Relaxed structures: SiAsS

In SiAsS, a fraction x of the Si atoms was replaced by Sn. Every composition used one cell of 12 atoms with 4 of these sites, and the atoms and the lattice relaxed.

SiAsS (P-1), relaxed in rev-vdW-DF2 (VASP):
{"group": "P-1", "cell": {"a": 4.328, "b": 5.906, "c": 5.962, "alpha": 67.4, "beta": 78.23, "gamma": 89.91}, "sites": [["As", "2i", 0.4097, 0.077, 0.2971], ["S", "2i", 0.1384, 0.3995, 0.7552], ["Si", "2i", 0.0009, 0.2599, 0.4983]]}

SiAsS (P-1), relaxed in r2SCAN+D3(BJ) (VASP):
{"group": "P-1", "cell": {"a": 4.392, "b": 5.835, "c": 6.045, "alpha": 66.41, "beta": 78.19, "gamma": 89.91}, "sites": [["As", "2i", 0.4018, 0.0788, 0.3066], ["S", "2i", 0.1305, 0.3937, 0.7534], ["Si", "2i", 0.0006, 0.2605, 0.4986]]}

SnSi3As4S4 (P1), relaxed in r2SCAN+D3(BJ) (VASP):
12
Lattice="-1.173 3.3324 -5.3132 3.3116 -2.7105 -5.3694 -4.4928 -6.0485 -0.1876" pbc="T T T"
Si -1.78 -5.718 -8.172
Sn -1.758 -2.54 -8.115
As -3.405 -4.277 -7.073
S -0.93 -7.173 -6.828
S -0.834 -0.829 -6.642
S -1.497 -4.108 -4.22
S -1.448 1.663 -4.037
As -3.452 -1.552 -3.862
As 0.985 -1.311 -3.702
Si -0.577 -2.848 -2.753
Si -0.591 0.205 -2.699
As -2.15 -1.36 -1.748

SnSi3As4S4 (P1), relaxed in vdW-DF2 (VASP):
12
Lattice="-1.2735 3.2258 -5.2852 3.542 -3.0694 -5.5939 -4.7986 -6.2843 -0.4629" pbc="T T T"
Si -1.905 -6.318 -8.608
Sn -1.897 -3.007 -8.387
As -3.626 -4.887 -7.437
S -1.087 -7.877 -7.274
S -0.974 -1.245 -6.823
S -1.532 -4.321 -4.499
S -1.463 1.651 -4.066
As -3.726 -1.686 -3.999
As 1.005 -1.436 -3.82
Si -0.621 -3.076 -2.95
Si -0.639 0.091 -2.737
As -2.257 -1.587 -1.858

SnSiAs2S2 (P1), relaxed in HSE06+D3 (VASP):
12
Lattice="-1.1511 3.4875 -5.4443 3.4049 -2.7702 -5.5117 -4.5573 -6.257 -0.1286" pbc="T T T"
S 1.928 -0.796 -9.67
Si -1.728 -5.779 -8.334
Sn -1.724 -2.572 -8.296
As -3.363 -4.349 -7.275
S -0.831 -7.107 -6.914
S -0.831 -0.85 -6.816
S -1.477 -4.283 -4.256
As -3.496 -1.556 -3.849
As 1.061 -1.557 -3.818
Si -0.576 -3.009 -2.791
Sn -0.573 0.198 -2.754
As -2.211 -1.579 -1.733

SnSiAs2S2 (P1), relaxed in rev-vdW-DF2 (VASP):
12
Lattice="-1.1864 3.6721 -5.3203 3.3087 -2.6612 -5.1781 -4.5067 -6.3367 -0.0041" pbc="T T T"
S 1.762 -0.609 -9.273
Sn -1.774 -2.4 -7.919
Si -1.789 -5.633 -7.843
As -3.441 -4.159 -6.802
As 1.06 -4.158 -6.729
S -0.853 -0.607 -6.458
S -0.859 -6.942 -6.389
S -1.553 -4.283 -4.026
As -3.436 -1.56 -3.785
As 1.065 -1.558 -3.711
Sn -0.582 0.263 -2.667
Si -0.597 -2.97 -2.591

SnSiAs2S2 (P1), relaxed in r2SCAN+D3(BJ) (VASP):
12
Lattice="-1.1925 3.5714 -5.3069 3.3538 -2.6951 -5.2451 -4.559 -6.272 -0.0729" pbc="T T T"
S 1.836 -0.688 -9.33
Si -1.8 -5.672 -7.957
Sn -1.79 -2.466 -7.985
As -3.444 -4.22 -6.933
As 1.109 -4.217 -6.866
S -0.891 -6.986 -6.526
S -0.885 -0.717 -6.52
S -1.524 -4.263 -4.09
As -3.502 -1.55 -3.769
As 1.05 -1.548 -3.701
Sn -0.591 0.232 -2.673
Si -0.601 -2.974 -2.645

Sn3SiAs4S4 (P1), relaxed in rev-vdW-DF2 (VASP):
12
Lattice="-1.2355 3.7398 -5.2406 3.3769 -2.746 -5.1074 -4.6659 -6.5214 -0.0523" pbc="T T T"
Sn -1.87 -2.439 -7.891
Sn -1.896 -5.793 -7.755
As -3.681 -4.089 -6.722
As 1.071 -4.329 -6.639
S -0.967 -0.672 -6.386
S -0.86 -7.441 -6.235
S -1.686 1.846 -4.107
S -1.562 -4.338 -4.049
As -3.455 -1.453 -3.8
As 1.031 -1.597 -3.647
Si -0.632 -3.049 -2.567
Sn -0.641 0.189 -2.603

Sn3SiAs4S4 (P1), relaxed in r2SCAN+D3(BJ) (VASP):
12
Lattice="-1.2248 3.6647 -5.2742 3.4095 -2.7711 -5.2121 -4.6618 -6.4539 -0.0893" pbc="T T T"
Sn -1.833 -2.472 -7.99
Sn -1.865 -5.809 -7.912
As -3.618 -4.126 -6.877
S -0.955 -0.731 -6.495
S -0.846 -7.441 -6.412
S -1.508 -4.326 -4.113
S -1.662 1.808 -4.11
As -3.483 -1.433 -3.8
As 1.026 -1.58 -3.662
Si -0.616 -3.047 -2.633
Sn -0.633 0.169 -2.626
As -2.279 -1.602 -1.611

Sn3SiAs4S4 (P1), relaxed in vdW-DF2 (VASP) (doubtful: it relaxed to a cell whose proportions differ from the given one's by over 8%):
12
Lattice="-1.359 3.5618 -5.1555 3.7023 -3.1752 -5.3916 -5.0436 -6.7247 -0.4209" pbc="T T T"
Sn -2.037 -6.461 -8.313
Sn -2.006 -2.982 -8.175
As -3.92 -4.781 -7.17
S -1.01 -8.215 -6.806
S -1.159 -1.181 -6.577
S -1.499 -4.578 -4.423
S -1.726 1.793 -4.108
As -3.816 -1.558 -3.907
As 1.066 -1.722 -3.757
Si -0.664 -3.312 -2.836
Sn -0.697 0.036 -2.612
As -2.436 -1.892 -1.735

SnAsS (P-1), relaxed in HSE06+D3 (VASP):
{"group": "P-1", "cell": {"a": 4.747, "b": 6.17, "c": 6.625, "alpha": 63.24, "beta": 89.34, "gamma": 77.99}, "sites": [["As", "2i", 0.4209, 0.3, 0.0791], ["S", "2i", 0.1339, 0.7806, 0.3765], ["Sn", "2i", 0.0005, 0.5059, 0.7442]]}

SnAsS (P-1), relaxed in rev-vdW-DF2 (VASP):
{"group": "P-1", "cell": {"a": 4.875, "b": 5.884, "c": 6.536, "alpha": 65.15, "beta": 78.35, "gamma": 73.16}, "sites": [["As", "2i", 0.4422, 0.3525, 0.9284], ["S", "2i", 0.1175, 0.1572, 0.6444], ["Sn", "2i", 0.0058, 0.2615, 0.2585]]}

SnAsS (P-1), relaxed in r2SCAN+D3(BJ) (VASP):
{"group": "P-1", "cell": {"a": 4.738, "b": 6.02, "c": 6.64, "alpha": 63.34, "beta": 88.99, "gamma": 76.28}, "sites": [["As", "2i", 0.431, 0.2914, 0.0776], ["S", "2i", 0.1336, 0.7864, 0.375], ["Sn", "2i", 0.0005, 0.509, 0.7436]]}

SnAsS (P-1), relaxed in vdW-DF2 (VASP):
{"group": "P-1", "cell": {"a": 5.215, "b": 6.287, "c": 6.573, "alpha": 65.39, "beta": 77.44, "gamma": 75.31}, "sites": [["As", "2i", 0.424, 0.3813, 0.9121], ["S", "2i", 0.1027, 0.1535, 0.6479], ["Sn", "2i", 0.0021, 0.2534, 0.2556]]}
